Relaxed structures: Ba2IrNiZn6

Films of Ba2IrNiZn6 with (11-20) faces were cut to different thicknesses. Each has the bulk's composition, and bare surfaces. Indices refer to the conventional cell of the ordered crystal (R-3m). The in-plane lattice was held at the bulk's, and all atoms relaxed.

The (11-20) surface of Ba2IrNiZn6 (R-3m), 6.6 Å film, relaxed in r2SCAN:
20
Lattice="9.509 -0.0552 0 -0.1461 6.7877 0 0 0 19.0607" pbc="T T F"
Zn 4.982 1.276 6.8
Zn 4.38 5.456 6.8
Ba 1.831 0.886 7.6
Ba 7.532 5.846 7.6
Zn 7.037 2.662 7.783
Zn 2.326 4.07 7.783
Ni 4.681 3.366 7.906
Ir -0.073 3.394 7.974
Zn 5.269 1.549 9.349
Zn 4.094 5.184 9.349
Zn 8.921 1.762 9.711
Zn 0.442 4.97 9.711
Ir 4.754 -0.028 11.087
Ni 0 0 11.154
Zn 7.153 0.649 11.278
Zn 2.21 6.084 11.278
Ba 2.851 2.48 11.461
Ba 6.512 4.253 11.461
Zn 9.208 2.035 12.26
Zn 0.155 4.698 12.26

The (11-20) surface of Ba2IrNiZn6 (R-3m), 6.6 Å film, relaxed in PBEsol:
20
Lattice="9.411 -0.0001 0 -0.1058 6.6911 0 0 0 19.0607" pbc="T T F"
Zn 4.924 1.274 6.807
Zn 4.381 5.417 6.807
Ba 1.809 0.889 7.659
Ba 7.496 5.802 7.659
Zn 6.98 2.65 7.754
Zn 2.325 4.041 7.754
Ir -0.053 3.346 7.946
Ni 4.653 3.345 7.918
Zn 5.269 1.54 9.357
Zn 4.037 5.151 9.357
Zn 8.795 1.806 9.704
Zn 0.51 4.885 9.704
Ni 0 0 11.143
Ir 4.706 0 11.115
Zn 7.084 0.696 11.307
Zn 2.221 5.995 11.307
Ba 2.844 2.457 11.402
Ba 6.461 4.234 11.402
Zn 9.139 2.071 12.254
Zn 0.166 4.62 12.254

The (11-20) surface of Ba2IrNiZn6 (R-3m), 9.9 Å film, relaxed in r2SCAN:
30
Lattice="9.509 -0.0552 0 -0.1461 6.7877 0 0 0 22.3692" pbc="T T F"
Zn 5.036 1.273 6.735
Zn 4.327 5.459 6.735
Ba 1.803 0.987 7.473
Ba 7.56 5.745 7.473
Zn 7.067 2.546 7.791
Zn 2.296 4.186 7.791
Ni 4.681 3.366 7.864
Ir -0.073 3.394 8.079
Zn 5.049 1.485 9.298
Zn 4.314 5.247 9.298
Zn 8.971 1.635 9.716
Zn 0.392 5.098 9.716
Ni 0 0 11.185
Ir 4.754 -0.028 11.185
Zn 7.177 0.287 11.185
Ba 2.539 2.923 11.185
Ba 6.823 3.809 11.185
Zn 2.186 6.446 11.185
Zn 8.971 1.635 12.653
Zn 0.392 5.098 12.653
Zn 5.049 1.485 13.071
Zn 4.314 5.247 13.071
Ir -0.073 3.394 14.291
Ni 4.681 3.366 14.505
Zn 7.067 2.546 14.578
Zn 2.296 4.186 14.578
Ba 1.803 0.987 14.896
Ba 7.56 5.745 14.896
Zn 5.036 1.273 15.634
Zn 4.327 5.459 15.634

The (11-20) surface of Ba2IrNiZn6 (R-3m), 9.9 Å film, relaxed in PBEsol:
30
Lattice="9.411 -0.0001 0 -0.1058 6.6911 0 0 0 22.3692" pbc="T T F"
Zn 4.973 1.276 6.723
Zn 4.332 5.415 6.723
Ba 1.797 0.96 7.574
Ba 7.509 5.731 7.574
Zn 7.003 2.554 7.795
Zn 2.302 4.137 7.795
Ni 4.653 3.345 7.863
Ir -0.053 3.346 8.052
Zn 5.056 1.481 9.29
Zn 4.25 5.21 9.29
Zn 8.872 1.706 9.74
Zn 0.433 4.985 9.74
Ni 0 0 11.185
Ir 4.706 0 11.185
Zn 7.105 0.371 11.185
Ba 2.582 2.857 11.185
Ba 6.724 3.834 11.185
Zn 2.2 6.32 11.185
Zn 8.872 1.706 12.629
Zn 0.433 4.985 12.629
Zn 5.056 1.481 13.079
Zn 4.25 5.21 13.079
Ir -0.053 3.346 14.317
Ni 4.653 3.345 14.506
Zn 7.003 2.554 14.575
Zn 2.302 4.137 14.575
Ba 1.797 0.96 14.796
Ba 7.509 5.731 14.796
Zn 4.973 1.276 15.646
Zn 4.332 5.415 15.646
